CdIn3Ir4Rh4Al4 (P-43m)

CdIn3Ir4Rh4Al4 was built from MgIrRhAl (F-43m) by replacing 25% of the Mg by Cd in an ordered pattern, then replacing Mg by In.

Method
We optimised the atoms and lattice with plane-wave r2SCAN in VASP, keeping the symmetry. We then ran the hybrid HSE06 (VASP) on the result. For comparison we relaxed it with PBEsol (Quantum ESPRESSO) and the machine-learned potential SevenNet-0.

Computing times, on virtual CPUs of a shared Intel Xeon server
Method | k-points | One run
r2SCAN (VASP) | 5×5×5 | not given
r2SCAN (GPAW) | 5×5×5 | 12 min on 8 CPUs
PBEsol (Quantum ESPRESSO) | 5×5×5 | not given
SCAN (VASP) | 5×5×5 | not given
HSE06 (VASP) | 6×6×6 | not given
SevenNet-0 | n/a | under 1 s on 1 CPU
One run is the wall time to compute the 16-atom cell from scratch, at fixed geometry with those k-points, plus any analysis of its bands, orbitals and charges, which differs between methods. HSE06 (VASP) takes its exact exchange from every second k-point along each axis.

HSE06 tends to make a metal's bands too wide and its moments too large, so a GGA is often nearer to measurement. The density of states is a broadened average over interpolated bands, and can be 20% or more from the value at the Fermi level itself.

Structure
data_CdIn3Ir4Rh4Al4
_symmetry_space_group_name_H-M 'P-43m'
_symmetry_Int_Tables_number 215
_cell_length_a 6.224
_cell_length_b 6.224
_cell_length_c 6.224
_cell_angle_alpha 90
_cell_angle_beta 90
_cell_angle_gamma 90
loop_
_atom_site_label
_atom_site_fract_x
_atom_site_fract_y
_atom_site_fract_z
Cd1 0 0 0
In1 0 0.5 0.5
Al1 0.5 0.5 0.5
Al2 0 0 0.5
Rh1 0.251 0.251 0.749
Ir1 0.2516 0.2516 0.2516

Properties
Formation energy (eV/atom): r2SCAN gives −0.596, PBEsol gives −0.521, SevenNet-0 gives −0.537
Volume per atom (Å³): r2SCAN gives 15.07, PBEsol gives 14.84, SevenNet-0 gives 15.47
Bulk modulus (GPa): SevenNet-0 gives 183
Density of states within 0.4 eV of E_F (states/eV per atom): r2SCAN gives 0.32, HSE06 gives 0.20, PBEsol gives 0.35

It has no band gap in r2SCAN, and the states at the Fermi level are mainly Rh d and Ir d. It has none in HSE06 either.

Stability
At 0 K, SevenNet-0 finds no imaginary vibration at the zone centre.